Relaxed structures: Sn2GeSi3N8

One point defect at a time was put into Sn2GeSi3N8: Ge-on-Si antisite (site 2 of 3); Ge-on-Si antisite (site 3 of 3); Ge-on-Sn antisite (site 1 of 2). The perfect cell has 28 atoms. Its lattice was held, and the atoms relaxed.

Sn2GeSi3N8 (Pm), relaxed in PBEsol (VASP):
{"group": "Pm", "cell": {"a": 7.987, "b": 3.093, "c": 8.002, "beta": 117.75}, "sites": [["Ge", "1b", 0.8164, 0.5, 0.5761], ["N", "1a", 0.3571, 0, 0.6799], ["N", "1a", 0.3805, 0, 0.3317], ["N", "1a", 0.6839, 0, 0.0201], ["N", "1a", 0.9615, 0, 0.6345], ["N", "1b", 0.2836, 0.5, 0.0168], ["N", "1b", 0.6645, 0.5, 0.3169], ["N", "1b", 0.6776, 0.5, 0.7121], ["N", "1b", 0.9949, 0.5, 0.2791], ["Si", "1a", 0.6018, 0, 0.7713], ["Si", "1b", 0.4268, 0.5, 0.2555], ["Si", "1b", 0.752, 0.5, 0.1541], ["Sn", "1a", 0.1639, 0, 0.4023], ["Sn", "1a", 0.2356, 0, 0.8496]]}

A neutral Ge-on-Si antisite (site 2 of 3) in Sn2GeSi3N8 (Pm), 28-atom cell, relaxed in PBEsol (VASP):
28
Lattice="0 -6.1861 0 7.9855 0 0.1523 -3.8607 3.0931 7.0092" pbc="T T T"
N 2.175 -4.648 0.176
N 2.175 -1.538 0.176
N 5.367 0 0.249
N 5.322 -3.093 0.285
Si 5.391 -4.64 1.198
Si 5.391 -1.546 1.198
Si 2.407 -4.635 1.872
Si 2.407 -1.551 1.872
N 6.86 -4.63 2.087
N 6.86 -1.557 2.087
N 4.072 -4.641 2.326
N 4.072 -1.545 2.326
N 1.732 -3.093 2.383
N 1.754 0 2.417
Sn -0.265 0 2.804
Sn -0.274 -3.093 2.871
Ge 4.338 -1.562 4.148
Ge 4.338 1.562 4.148
N 5.319 -3.093 4.554
N 5.22 0 4.598
N 0.257 -3.093 4.832
N 0.143 0 4.779
N 2.732 -1.617 5.088
N 2.732 1.617 5.088
Si 1.854 -3.093 5.506
Ge 1.846 0 5.457
Sn -1.356 -3.093 6.01
Sn -1.431 0 6.012

A neutral Ge-on-Si antisite (site 3 of 3) in Sn2GeSi3N8 (Pm), 28-atom cell, relaxed in PBEsol (VASP):
28
Lattice="0 -6.1861 0 7.9855 0 0.1523 -3.8607 3.0931 7.0092" pbc="T T T"
N 2.275 -4.64 0.185
N 5.367 -3.025 0.194
N 2.169 -1.547 0.169
N 5.367 -0.068 0.194
Ge 5.396 -4.64 1.168
Si 5.404 -1.547 1.185
N -1.018 -4.64 1.915
Si 2.404 -4.64 1.888
Si 2.418 -1.547 1.863
N 6.849 -1.547 2.114
N 4.083 -1.547 2.321
N 4.043 -4.64 2.392
N 1.75 -3.084 2.395
N 1.75 -0.009 2.395
Sn -0.248 -3.081 2.85
Sn -0.248 -0.012 2.85
Ge 4.3 -1.547 4.162
Ge 4.304 1.547 4.2
N 5.234 -3.088 4.613
N 5.234 -0.005 4.613
N 0.218 -3.089 4.814
N 0.218 -0.004 4.814
N 2.659 -1.547 5.092
N 2.653 1.547 5.065
Si 1.823 -3.103 5.464
Si 1.823 0.01 5.464
Sn -1.387 -3.094 6.007
Sn -1.387 0.001 6.007

A neutral Ge-on-Sn antisite (site 1 of 2) in Sn2GeSi3N8 (Pm), 28-atom cell, relaxed in PBEsol (VASP):
28
Lattice="0 -6.1861 0 7.9855 0 0.1523 -3.8607 3.0931 7.0092" pbc="T T T"
N 5.416 -3.093 0.299
N 5.384 0 0.252
Si 5.408 -4.647 1.225
Si 5.408 -1.539 1.225
Si 2.434 -4.626 1.774
Si 2.434 -1.56 1.774
N 6.846 -4.659 2.167
N 6.846 -1.528 2.167
N 1.709 0 2.219
N 4.071 -4.668 2.349
N 1.756 -3.093 2.301
N 4.071 -1.519 2.349
Sn -0.22 -3.093 2.805
Sn -0.238 0 2.915
Ge 4.285 -1.528 4.204
Ge 4.285 1.528 4.204
N 5.165 -3.093 4.648
N 5.258 0 4.738
N 0.235 -3.093 4.777
N 0.134 0 4.924
N 2.617 -1.527 5.086
N 2.617 1.527 5.086
Si 1.809 -3.093 5.498
Si 1.778 0 5.553
Sn -1.382 -3.093 5.956
Ge -1.399 0 5.963
N -1.506 -1.445 7.053
N -1.506 1.445 7.053
